RuCoIrSi6 (I4mm)

RuCoIrSi6 was derived from RuCoNiSi6 (I4mm; itself made from NiSi2 by substitution) by replacing Ni by Ir.

VASP relaxed the cell in PBEsol, with PBE PAW potentials (Si, Co, Ru_pv, Ir), a 450 eV cutoff, Gaussian smearing of 0.1 eV. A copy was also relaxed with the machine-learned potential PET-OMat-S.

Computing times, on virtual CPUs of a shared server
Method | k-points | One run
PBEsol (VASP) | 9×9×9 | 3.5 min on 4 CPUs
PET-OMat-S | n/a | under 1 s on 1 CPU
One run is the wall time to compute the 9-atom cell from scratch, at fixed geometry with those k-points, plus any analysis of its bands, orbitals and charges, which differs between methods.

A machine-learned potential finds that this structure, once disturbed, distorts and gains at least 50 meV per atom. The density of states is a broadened average over interpolated bands, and can be 20% or more from the value at the Fermi level itself. The properties listed below are for a state with no moment on Co.

Tetragonal, I4mm (No. 107), with a = 3.800 Å, c = 17.640 Å
Si 4b (0, 1/2, 0.4176), 4b (0, 1/2, 0.2406), 4b (0, 1/2, 0.0922)
Co 2a (0, 0, 2/3)
Ir 2a (0, 0, 0.3293)
Ru 2a (0, 0, 0.0032)

At 0 K, PET-OMat-S finds no imaginary vibration at the zone centre.

Property | Method and value
Formation energy (eV/atom) | PBEsol gives −0.479, PET-OMat-S gives −0.398
Volume per atom (Å³) | PBEsol gives 14.15, PET-OMat-S gives 14.59
Bulk modulus (GPa) | PET-OMat-S gives 162
Density of states at E_F (states/eV per atom) | PBEsol gives 0.43

It has no band gap in PBEsol.